Relaxed structures: Ge3Si7

One point defect at a time was put into Ge3Si7: Ge vacancy (site 3 of 3); Si-on-Ge antisite (site 3 of 3); Cu interstitial. The perfect cell has 30 atoms. Its lattice was held, and the atoms relaxed.

A neutral Ge vacancy (site 3 of 3) in Ge3Si7 (R3m), 30-atom cell, relaxed in PBE (VASP):
29
Lattice="0 6.7904 0 5.8806 3.3952 0 0 -2.2635 -15.9976" pbc="T T T"
Si 3.92 0.353 -14.799
Si 0.038 0.179 -14.438
Si 1.922 3.574 -14.438
Ge 3.92 4.797 -13.814
Ge 2.008 1.307 -13.631
Ge 5.833 8.097 -13.631
Si 3.92 4.644 -11.278
Si 1.982 1.202 -11.185
Si 5.858 7.993 -11.185
Si 0.001 2.325 -10.427
Si 3.92 2.358 -10.416
Si 1.959 5.72 -10.427
Si 0.006 2.246 -8.032
Si 3.92 2.253 -8.006
Si 1.955 5.641 -8.032
Ge 1.962 3.381 -7.164
Ge 5.879 3.381 -7.164
Ge 3.92 6.736 -7.17
Si 1.97 3.271 -4.702
Si 5.871 3.271 -4.702
Si 3.92 6.605 -4.691
Si 1.983 1.001 -3.963
Si 5.858 7.792 -3.963
Si 3.92 4.305 -3.768
Si 2.248 1.079 -1.608
Si 5.593 7.869 -1.608
Si 3.92 4.084 -1.229
Ge 0.087 2.158 -0.837
Ge 1.873 5.553 -0.837

A neutral Si-on-Ge antisite (site 3 of 3) in Ge3Si7 (R3m), 30-atom cell, relaxed in PBE (VASP):
30
Lattice="0 6.7904 0 5.8806 3.3952 0 0 -2.2635 -15.9976" pbc="T T T"
Si 0 0 -14.4
Si 1.96 3.395 -14.4
Si 3.92 6.79 -14.442
Ge 1.966 1.129 -13.589
Ge 3.92 4.532 -13.589
Ge 5.875 7.919 -13.589
Si 1.964 1.13 -11.159
Si 3.92 4.53 -11.159
Si 5.877 7.921 -11.159
Si 0.002 2.262 -10.392
Si 3.92 2.266 -10.388
Si 1.958 5.658 -10.392
Si 0.001 2.263 -8.025
Si 3.92 2.265 -8.02
Si 1.959 5.658 -8.025
Ge 0.002 0.001 -7.195
Ge 1.958 3.396 -7.195
Ge 3.92 6.788 -7.198
Si 0.002 0.001 -4.766
Si 1.958 3.397 -4.766
Si 3.92 6.788 -4.768
Si 1.965 1.134 -3.999
Si 3.92 4.522 -3.999
Si 5.876 7.925 -3.999
Si 1.992 1.15 -1.63
Si 3.92 4.491 -1.629
Si 5.849 7.94 -1.63
Ge 0 2.264 -0.819
Si 3.92 2.264 -0.822
Ge 1.96 5.659 -0.819

A neutral Cu interstitial in Ge3Si7 (R3m), 30-atom cell, relaxed in PBE (VASP):
31
Lattice="0 6.7904 0 5.8806 3.3952 0 0 -2.2635 -15.9976" pbc="T T T"
Si 0 0 -14.413
Si 1.96 3.395 -14.413
Si 3.92 6.79 -14.394
Ge 1.958 1.134 -13.59
Ge 0.002 4.529 -13.59
Ge 3.92 4.523 -13.59
Si 1.958 1.133 -11.164
Si 0.003 4.528 -11.164
Si 3.92 4.528 -11.164
Si -0.001 2.265 -10.403
Si 3.92 2.264 -10.408
Si 1.961 5.66 -10.403
Si 0 2.266 -8.045
Si 3.92 2.265 -8.034
Si 1.96 5.661 -8.045
Ge 0.022 0.016 -7.208
Ge 1.938 3.411 -7.208
Ge 3.92 6.765 -7.206
Cu 3.92 2.258 -5.483
Si 0.049 0.029 -4.754
Si 1.911 3.424 -4.754
Si 3.92 6.727 -4.754
Si 2.002 1.154 -3.999
Si 3.92 4.477 -3.994
Si 5.839 7.944 -3.999
Si 1.969 1.136 -1.64
Si 3.92 4.517 -1.637
Si 5.872 7.927 -1.64
Ge 0.001 2.264 -0.834
Ge 3.92 2.262 -0.809
Ge 1.96 5.659 -0.834
